La3Pb2Ga (P-3m1)

This crystal was modelled from La3In2Ga (P-3m1) by replacing In by Pb.

We optimised the atoms and lattice with plane-wave PBEsol in our DFT code, keeping the symmetry. For comparison we relaxed it with the hybrid HSE06 (our DFT code), the machine-learned potential PET-MAD-S 1.6 and mBEEF (VASP).

Computing times, on virtual CPUs of a shared AMD EPYC server
Method | k-points | One run
PBEsol (our DFT code) | 9×9×6 | 36 s on 1 CPU
mBEEF (VASP) | 9×9×6 | not given
HSE06 (our DFT code) | 7×7×5 | 34 s on 6 CPUs
PET-MAD-S 1.6 | n/a | 1 s on 1 CPU
One run is the wall time to compute the 6-atom cell from scratch, at fixed geometry with those k-points, plus any analysis of its bands, orbitals and charges, which differs between methods.

A machine-learned potential finds that this structure, once disturbed, distorts and gains at least 42 meV per atom. HSE06 tends to make a metal's bands too wide and its moments too large, so a GGA is often nearer to measurement. mBEEF is a meta-GGA that was fitted to molecules, solids and adsorption together. The density of states is a broadened average over interpolated bands, and can be 20% or more from the value at the Fermi level itself.

The crystal is trigonal, P-3m1 (No. 164), with a = 5.485 Å, c = 6.783 Å. Its sites are Ga 1b (0, 0, 1/2); Pb 2d (2/3, 1/3, 0.172); La 1a (0, 0, 0), 2d (1/3, 2/3, 0.336).

At 0 K, PBEsol finds it unstable against strain, though PBEsol in the program VASP finds no imaginary vibration at the zone centre.

Method | Formation energy (eV/atom) | Volume per atom (Å³) | Density of states at E_F (states/eV per atom) | Highest phonon at Γ (cm⁻¹)
PBEsol | −0.529 | 29.46 | 0.99 | 116
HSE06 | −0.615 | 30.85 | 0.77 | 112
PET-MAD-S 1.6 | −0.641 | 30.99 | n/a | 98
mBEEF | n/a | 30.52 | 0.89 | n/a

It has no band gap in PBEsol. It has none in HSE06 either. LDA in the program GPAW has no result, as it didn't converge within the allowed steps. r2SCAN in our DFT code has no result, as it relaxes the crystal to another structure.